Computed properties of MnFeCo3Ni3 (Pmmm)

The starting structure is that of MnNi3 (Pm-3m), with 1/2 of the Ni replaced by Co and 1/2 of the Mn replaced by Fe in one ordered arrangement.

LDA: plane-wave DFT (VASP), gave the structure
PET-OMat-S: machine-learned potential, relaxed for itself
r2SCAN+rVV10: meta-GGA DFT (VASP), at the LDA geometry

Computing times, on virtual CPUs of a shared server
Method | k-points | One run
LDA (VASP) | 11×11×5 | 4 min on 6 CPUs
r2SCAN+rVV10 (VASP) | 11×11×5 | 8.1 min on 12 CPUs
PET-OMat-S | n/a | under 1 s on 1 CPU
One run is the wall time to compute the 8-atom cell from scratch, at fixed geometry with those k-points, plus any analysis of its bands, orbitals and charges, which differs between methods.

The density of states is a broadened average over interpolated bands, and can be 20% or more from the value at the Fermi level itself. The formation energy's elemental references include antiferromagnetic fcc Mn. The spins were started parallel, and another order may lie lower.

data_MnFeCo3Ni3
_symmetry_space_group_name_H-M 'Pmmm'
_symmetry_Int_Tables_number 47
_cell_length_a 3.397
_cell_length_b 3.47
_cell_length_c 6.824
_cell_angle_alpha 90
_cell_angle_beta 90
_cell_angle_gamma 90
loop_
_atom_site_label
_atom_site_fract_x
_atom_site_fract_y
_atom_site_fract_z
Mn1 0 0 0
Fe1 0 0 0.5
Co1 0.5 0 0.2463
Co2 0.5 0.5 0
Ni1 0 0.5 0.2497
Ni2 0.5 0.5 0.5

Property | Method and value
Formation energy (eV/atom) | LDA gives 0.002, PET-OMat-S gives −0.030
Spin moment per atom (μB) | LDA gives 1.02, r2SCAN+rVV10 gives 1.62
Volume per atom (Å³) | LDA gives 10.06, PET-OMat-S gives 11.09
Bulk modulus (GPa) | PET-OMat-S gives 164
Density of states at E_F (states/eV per atom) | LDA gives 1.29, r2SCAN+rVV10 gives 0.70

It has no band gap in LDA, and the states at the Fermi level are mainly Co d and Ni d. In Quantum ESPRESSO, LDA gives a spin moment per atom of 1.13 μB.

At 0 K, PET-OMat-S finds no imaginary vibration in a supercell of 64 atoms.